Relaxed structures: Al3AsSb2

One point defect at a time was put into Al3AsSb2: Al vacancy (next to 3 As and 1 Sb); Al-on-As antisite; Sb interstitial. The perfect cell has 48 atoms. Its lattice was held, and the atoms relaxed.

A neutral Al vacancy (next to 3 As and 1 Sb) in Al3AsSb2 (P63mc), 48-atom cell, spin-polarized, relaxed in r2SCAN:
{"group": "P3m1", "cell": {"a": 8.476, "c": 20.987}, "sites": [["Al", "1a", 0, 0, 0.5082], ["Al", "1a", 0, 0, 0.837], ["Al", "1b", "1/3", "2/3", 0.0091], ["Al", "1b", "1/3", "2/3", 0.3339], ["Al", "1b", "1/3", "2/3", 0.659], ["Al", "3d", 0.0011, 0.5005, 0.8337], ["Al", "3d", 0.3167, 0.1583, 0.3313], ["Al", "3d", 0.3332, 0.1666, 0.6605], ["Al", "3d", 0.339, 0.1695, 0.0104], ["Al", "3d", 0.5001, 0.0002, 0.162], ["Al", "3d", 0.5007, 0.0015, 0.5066], ["As", "1a", 0, 0, 0.6259], ["As", "1b", "1/3", "2/3", 0.1266], ["As", "3d", 0.3551, 0.1776, 0.1262], ["As", "3d", 0.5004, 0.0009, 0.6249], ["Sb", "1a", 0, 0, 0.2698], ["Sb", "1a", 0, 0, 0.965], ["Sb", "1b", "1/3", "2/3", 0.461], ["Sb", "1b", "1/3", "2/3", 0.7865], ["Sb", "3d", 0.0015, 0.5007, 0.9604], ["Sb", "3d", 0.3311, 0.1656, 0.4592], ["Sb", "3d", 0.332, 0.166, 0.7883], ["Sb", "3d", 0.5011, 0.0021, 0.2894]]}

A neutral Al vacancy (next to 3 As and 1 Sb) in Al3AsSb2 (P63mc), 48-atom cell, spin-polarized, relaxed in PBEsol (doubtful):
{"group": "P3m1", "cell": {"a": 8.456, "c": 20.917}, "sites": [["Al", "1a", 0, 0, 0.5082], ["Al", "1a", 0, 0, 0.8366], ["Al", "1b", "1/3", "2/3", 0.0112], ["Al", "1b", "1/3", "2/3", 0.3323], ["Al", "1b", "1/3", "2/3", 0.6589], ["Al", "3d", 0.0007, 0.5004, 0.8356], ["Al", "3d", 0.315, 0.1575, 0.3291], ["Al", "3d", 0.3341, 0.167, 0.6603], ["Al", "3d", 0.335, 0.1675, 0.0151], ["Al", "3d", 0.5008, 0.0016, 0.5053], ["Al", "3d", 0.5037, 0.0074, 0.1583], ["As", "1a", 0, 0, 0.6263], ["As", "1b", "1/3", "2/3", 0.1284], ["As", "3d", 0.3273, 0.1637, 0.1315], ["As", "3d", 0.5004, 0.0009, 0.6243], ["Sb", "1a", 0, 0, 0.2612], ["Sb", "1a", 0, 0, 0.964], ["Sb", "1b", "1/3", "2/3", 0.4598], ["Sb", "1b", "1/3", "2/3", 0.7874], ["Sb", "3d", 0.3298, 0.1649, 0.4575], ["Sb", "3d", 0.3332, 0.1666, 0.7885], ["Sb", "3d", 0.5004, 0.0007, 0.9629], ["Sb", "3d", 0.5009, 0.0018, 0.287]]}

A neutral Al-on-As antisite in Al3AsSb2 (P63mc), 48-atom cell, spin-polarized, relaxed in r2SCAN:
{"group": "P3m1", "cell": {"a": 8.476, "c": 20.987}, "sites": [["Al", "1a", 0, 0, 0.0021], ["Al", "1a", 0, 0, 0.1289], ["Al", "1a", 0, 0, 0.3327], ["Al", "1a", 0, 0, 0.6605], ["Al", "1c", "2/3", "1/3", 0.1609], ["Al", "1c", "2/3", "1/3", 0.5076], ["Al", "1c", "2/3", "1/3", 0.8337], ["Al", "3d", 0, 0.5, 0.66], ["Al", "3d", 0.1663, 0.3327, 0.5073], ["Al", "3d", 0.1672, 0.3343, 0.8331], ["Al", "3d", 0.1714, 0.3429, 0.1595], ["Al", "3d", 0.5001, 0.0001, 0.3345], ["Al", "3d", 0.5006, 0.0012, 0.0081], ["As", "1c", "2/3", "1/3", 0.6257], ["As", "3d", 0.1665, 0.3331, 0.6254], ["As", "3d", 0.5004, 0.0008, 0.1256], ["Sb", "1a", 0, 0, 0.4602], ["Sb", "1a", 0, 0, 0.788], ["Sb", "1c", "2/3", "1/3", 0.2885], ["Sb", "1c", "2/3", "1/3", 0.9608], ["Sb", "3d", 0.1679, 0.3357, 0.2877], ["Sb", "3d", 0.1685, 0.337, 0.9603], ["Sb", "3d", 0.5002, 0.0003, 0.4615], ["Sb", "3d", 0.5003, 0.0006, 0.7874]]}

A neutral Al-on-As antisite in Al3AsSb2 (P63mc), 48-atom cell, spin-polarized, relaxed in PBEsol:
{"group": "P3m1", "cell": {"a": 8.456, "c": 20.917}, "sites": [["Al", "1a", 0, 0, 0.0043], ["Al", "1a", 0, 0, 0.1291], ["Al", "1a", 0, 0, 0.3322], ["Al", "1a", 0, 0, 0.6605], ["Al", "1c", "2/3", "1/3", 0.1606], ["Al", "1c", "2/3", "1/3", 0.5078], ["Al", "1c", "2/3", "1/3", 0.8336], ["Al", "3d", 0.0001, 0.5, 0.6597], ["Al", "3d", 0.1662, 0.3323, 0.5073], ["Al", "3d", 0.1673, 0.3345, 0.8332], ["Al", "3d", 0.1711, 0.3422, 0.1591], ["Al", "3d", 0.5001, 0.0002, 0.3346], ["Al", "3d", 0.5004, 0.0009, 0.008], ["As", "1c", "2/3", "1/3", 0.626], ["As", "3d", 0.1664, 0.3329, 0.6256], ["As", "3d", 0.5004, 0.0008, 0.1258], ["Sb", "1a", 0, 0, 0.4598], ["Sb", "1a", 0, 0, 0.7881], ["Sb", "1c", "2/3", "1/3", 0.2883], ["Sb", "1c", "2/3", "1/3", 0.9607], ["Sb", "3d", 0.1681, 0.3362, 0.9604], ["Sb", "3d", 0.1682, 0.3364, 0.2873], ["Sb", "3d", 0.5002, 0.0003, 0.4616], ["Sb", "3d", 0.5003, 0.0006, 0.7872]]}

A neutral Sb interstitial in Al3AsSb2 (P63mc), 48-atom cell, spin-polarized, relaxed in r2SCAN:
49
Lattice="8.4764 0 0 -4.2382 7.3408 0 0 0 20.987" pbc="T T T"
Al 4.179 2.412 0.185
Al 0.04 2.479 0.174
Al -2.071 6.136 0.173
Al 2.173 6.148 0.263
As 0.033 2.463 2.648
As -2.088 6.137 2.648
As 4.251 2.454 2.655
As 2.127 6.122 2.716
Al 2.142 1.236 3.384
Al 6.381 1.239 3.381
Al 0.011 4.9 3.401
Al 4.264 4.906 3.381
Sb 2.143 1.238 6.04
Sb 6.382 1.242 6.048
Sb 4.266 4.906 6.048
Sb 0.014 4.902 6.058
Al 0.03 2.455 7.002
Al 4.259 2.459 7
Al -2.097 6.139 7.002
Al 2.139 6.129 6.993
Sb 0.046 2.451 9.656
Sb 4.264 2.463 9.657
Sb 2.128 6.123 9.653
Sb -2.093 6.156 9.657
Al 6.392 1.239 10.589
Al 0.002 4.895 10.613
Al 4.268 4.917 10.589
Al 2.16 1.247 10.668
As 6.395 1.231 13.048
As 4.263 4.924 13.048
As -0.028 4.879 13.086
As 2.165 1.251 13.154
Al 0.006 2.433 13.813
Al -2.128 6.13 13.813
Al 2.091 6.102 13.779
Al 4.302 2.485 13.863
Sb 2.315 4.498 16.118
Sb 0.817 7.099 16.119
Sb -0.098 2.331 16.517
Sb -2.267 6.092 16.516
Sb 4.499 2.598 16.597
Al 2.216 1.281 17.393
Al -0.123 4.823 17.528
Al 6.909 0.576 17.845
Al 3.956 5.688 17.844
Sb 2.102 1.214 20.096
Sb 0.07 4.934 20.178
Sb 6.357 1.26 20.307
Sb 4.27 4.874 20.308

A neutral Sb interstitial in Al3AsSb2 (P63mc), 48-atom cell, spin-polarized, relaxed in PBEsol (doubtful):
49
Lattice="8.4557 0 0 -4.2278 7.3228 0 0 0 20.9172" pbc="T T T"
Al 0.049 2.481 0.141
Al -2.054 6.125 0.141
Al 4.158 2.4 0.171
Al 2.172 6.136 0.269
As 0.033 2.455 2.62
As 4.248 2.452 2.639
As -2.085 6.123 2.62
As 2.119 6.105 2.719
Al 2.139 1.235 3.356
Al 6.37 1.238 3.363
Al 0.004 4.884 3.384
Al 4.257 4.897 3.363
Sb 2.144 1.238 6.008
Sb 6.377 1.244 6.028
Sb 0.015 4.891 6.041
Sb 4.266 4.9 6.028
Al 0.042 2.449 6.992
Al 4.254 2.456 6.977
Al -2.085 6.134 6.992
Al 2.14 6.117 6.973
Sb 0.072 2.439 9.646
Sb 4.273 2.467 9.63
Sb 2.128 6.11 9.633
Sb -2.079 6.165 9.646
Al 6.391 1.241 10.57
Al 0.003 4.883 10.59
Al 4.27 4.914 10.569
Al 2.188 1.263 10.683
As 6.406 1.245 13.03
As 4.281 4.925 13.03
As -0.015 4.873 13.065
As 2.209 1.275 13.175
Al 2.118 6.105 13.728
Al 0.036 2.437 13.797
Al -2.099 6.136 13.797
Al 4.345 2.509 13.891
Sb 2.2 4.366 15.991
Sb 0.652 7.047 15.991
Sb -0.127 2.257 16.496
Sb -2.337 6.084 16.496
Sb 4.67 2.697 16.622
Al 2.312 1.335 17.292
Al -0.173 4.782 17.449
Al 6.699 0.54 17.717
Al 3.818 5.532 17.718
Sb 2.098 1.211 19.987
Sb 0.086 4.931 20.086
Sb 6.343 1.25 20.221
Sb 4.254 4.868 20.221
